Relaxed structures: Mg6CuGa2

One point defect at a time was put into Mg6CuGa2: Mg vacancy (13-fold site); Ga-on-Mg antisite (13-fold site). The perfect cell has 27 atoms. Its lattice was held, and the atoms relaxed.

Mg6CuGa2 (P-62m), relaxed in PBEsol:
{"group": "P-62m", "cell": {"a": 7.806, "c": 3.203}, "sites": [["Cu", "1a", 0, 0, 0], ["Ga", "2d", "1/3", "2/3", 0.5], ["Mg", "3f", 0, 0.378, 0], ["Mg", "3g", 0, 0.7305, 0.5]]}

A neutral Mg vacancy (13-fold site) in Mg6CuGa2 (P-62m), 27-atom cell, relaxed in r2SCAN:
{"group": "Amm2", "cell": {"a": 9.676, "b": 13.5, "c": 7.794}, "sites": [["Cu", "2a", 0, 0, 0.9776], ["Cu", "4c", 0.3187, 0, 0.9971], ["Ga", "4e", 0.5, 0.167, 0.5019], ["Ga", "8f", 0.1605, 0.1679, 0.5006], ["Mg", "2b", 0.5, 0, 0.7393], ["Mg", "4c", 0.1642, 0, 0.7119], ["Mg", "4c", 0.3324, 0, 0.3825], ["Mg", "4d", 0, 0.1875, 0.813], ["Mg", "4e", 0.5, 0.13, 0.1313], ["Mg", "8f", 0.1589, 0.13, 0.1448], ["Mg", "8f", 0.3299, 0.1903, 0.8117]]}

A neutral Mg vacancy (13-fold site) in Mg6CuGa2 (P-62m), 27-atom cell, relaxed in PBEsol:
{"group": "Amm2", "cell": {"a": 9.609, "b": 13.52, "c": 7.806}, "sites": [["Cu", "2a", 0, 0, 0.9771], ["Cu", "4c", 0.3169, 0, 0.9957], ["Ga", "4e", 0.5, 0.167, 0.5016], ["Ga", "8f", 0.16, 0.1683, 0.501], ["Mg", "2b", 0.5, 0, 0.7392], ["Mg", "4c", 0.1634, 0, 0.7098], ["Mg", "4c", 0.3317, 0, 0.382], ["Mg", "4d", 0, 0.1867, 0.8141], ["Mg", "4e", 0.5, 0.1294, 0.1306], ["Mg", "8f", 0.1585, 0.13, 0.146], ["Mg", "8f", 0.3296, 0.19, 0.8122]]}

A neutral Ga-on-Mg antisite (13-fold site) in Mg6CuGa2 (P-62m), 27-atom cell, relaxed in r2SCAN:
{"group": "Amm2", "cell": {"a": 9.676, "b": 13.5, "c": 7.794}, "sites": [["Cu", "2a", 0, 0, 0], ["Cu", "4c", 0.3325, 0, 0.9985], ["Ga", "2a", 0, 0, 0.3624], ["Ga", "4e", 0.5, 0.1672, 0.5009], ["Ga", "8f", 0.1612, 0.166, 0.5005], ["Mg", "2b", 0.5, 0, 0.7304], ["Mg", "4c", 0.1637, 0, 0.7274], ["Mg", "4c", 0.3323, 0, 0.381], ["Mg", "4d", 0, 0.1886, 0.8144], ["Mg", "4e", 0.5, 0.1343, 0.1343], ["Mg", "8f", 0.1662, 0.1327, 0.1382], ["Mg", "8f", 0.3321, 0.1892, 0.8098]]}

A neutral Ga-on-Mg antisite (13-fold site) in Mg6CuGa2 (P-62m), 27-atom cell, relaxed in PBEsol:
{"group": "Amm2", "cell": {"a": 9.609, "b": 13.52, "c": 7.806}, "sites": [["Cu", "2a", 0, 0, 0.9989], ["Cu", "4c", 0.3313, 0, 0.9982], ["Ga", "2a", 0, 0, 0.3652], ["Ga", "4e", 0.5, 0.1671, 0.5006], ["Ga", "8f", 0.1618, 0.1662, 0.5006], ["Mg", "2b", 0.5, 0, 0.7304], ["Mg", "4c", 0.1637, 0, 0.7261], ["Mg", "4c", 0.3319, 0, 0.3798], ["Mg", "4d", 0, 0.1881, 0.8145], ["Mg", "4e", 0.5, 0.1341, 0.1341], ["Mg", "8f", 0.1657, 0.1329, 0.1386], ["Mg", "8f", 0.332, 0.1887, 0.8105]]}
